Relaxed structures: HfSnO4

Superlattices of HfSnO4 and ZrSnO4 were built with (001) interfaces. Each has n planes of Hf and then n of Zr, and n was varied. Indices refer to the conventional cell of the ordered crystal (P21/c). On the tetragonal axes of the simpler crystal in which Sn and Hf aren't told apart, (001) is of the type {101}. Each stands free: its atoms and lattice relaxed, so the two kinds of layer share one in-plane lattice. The two pure crystals are given unstrained, in the same structure.

HfZrSn2O8 (P-1), 1 + 1 superlattice, relaxed in r2SCAN (VASP):
{"group": "P-1", "cell": {"a": 4.803, "b": 5.779, "c": 5.797, "alpha": 67.89, "beta": 89.95, "gamma": 89.91}, "sites": [["Hf", "1g", 0, 0.5, 0.5], ["O", "2i", 0.1883, 0.8482, 0.3467], ["O", "2i", 0.1999, 0.3472, 0.8461], ["O", "2i", 0.3011, 0.8456, 0.8503], ["O", "2i", 0.3068, 0.3516, 0.3444], ["Sn", "1a", 0, 0, 0], ["Sn", "1e", 0.5, 0.5, 0], ["Zr", "1f", 0.5, 0, 0.5]]}

HfZrSn2O8 (P-1), 1 + 1 superlattice, relaxed in PBEsol (GPAW):
{"group": "P-1", "cell": {"a": 4.8, "b": 5.77, "c": 5.792, "alpha": 67.93, "beta": 89.96, "gamma": 89.94}, "sites": [["Hf", "1g", 0, 0.5, 0.5], ["O", "2i", 0.1893, 0.8499, 0.346], ["O", "2i", 0.1994, 0.3471, 0.8475], ["O", "2i", 0.3013, 0.8466, 0.8486], ["O", "2i", 0.3096, 0.3503, 0.3453], ["Sn", "1a", 0, 0, 0], ["Sn", "1e", 0.5, 0.5, 0], ["Zr", "1f", 0.5, 0, 0.5]]}

HfZrSn2O8 (P21), 2 + 2 superlattice, relaxed in PBEsol (GPAW):
{"group": "P2_1", "cell": {"a": 5.793, "b": 4.799, "c": 10.792, "beta": 97.75}, "sites": [["Hf", "2a", 0.3746, 0.0004, 0.8751], ["O", "2a", 0.1036, 0.8013, 0.9513], ["O", "2a", 0.105, 0.689, 0.4497], ["O", "2a", 0.1448, 0.3097, 0.8003], ["O", "2a", 0.1472, 0.1988, 0.2981], ["O", "2a", 0.3535, 0.8104, 0.7003], ["O", "2a", 0.3545, 0.6997, 0.2013], ["O", "2a", 0.3962, 0.1909, 0.0498], ["O", "2a", 0.3963, 0.3002, 0.5481], ["Sn", "2a", 0.1255, 0.0003, 0.1247], ["Sn", "2a", 0.3756, 0.4997, 0.3747], ["Zr", "2a", 0.1246, 0.4996, 0.625]]}
